Relaxed structures: Fe

Films of Fe with (110) faces were cut to different thicknesses. Each has the bulk's composition, and bare surfaces. The in-plane lattice was held at the bulk's, and all atoms relaxed.

The (110) surface of Fe (Im-3m), 9.8 Å film, spin-polarized, relaxed in PBEsol (VASP):
5
Lattice="2.4124 0 0 -0.8041 2.2744 0 0 0 20.8759" pbc="T T F"
Fe 0.804 1.137 6.508
Fe 0 0 8.468
Fe 0.804 1.137 10.438
Fe 0 0 12.408
Fe 0.804 1.137 14.368
